Relaxed structures: MgZn2

The crystal structure of MgZn2 was changed from P63/mmc to Fd-3m, C2/c or R32. The composition was held, and the atoms and the lattice relaxed within each structure's symmetry.

MgZn2 (Fd-3m), started as Fd-3m, relaxed in r2SCAN (VASP):
{"group": "Fd-3m", "origin": 2, "cell": {"a": 7.271}, "sites": [["Mg", "8b", 0.125, 0.125, 0.625], ["Zn", "16c", 0, 0, 0]]}
